Relaxed structures: Hf6TaC7

In Hf6TaC7, every C atom was replaced by B or Si. Each began in the structure of Hf6TaC7, and the atoms and the lattice relaxed within its symmetry.

Hf6TaB7 (C2/m), held on the lattice of Hf6TaC7, relaxed in PBE (VASP):
{"group": "C2/m", "cell": {"a": 10.837, "b": 3.267, "c": 9.793, "beta": 95.75}, "sites": [["B", "2c", 0, 0, 0.5], ["B", "4i", 0.0716, 0.5, 0.7916], ["B", "4i", 0.1358, 0, 0.0678], ["B", "4i", 0.213, 0.5, 0.3563], ["Hf", "4i", 0.0698, 0, 0.2842], ["Hf", "4i", 0.1433, 0.5, 0.5737], ["Hf", "4i", 0.2173, 0, 0.8593], ["Ta", "2b", 0, 0.5, 0]]}
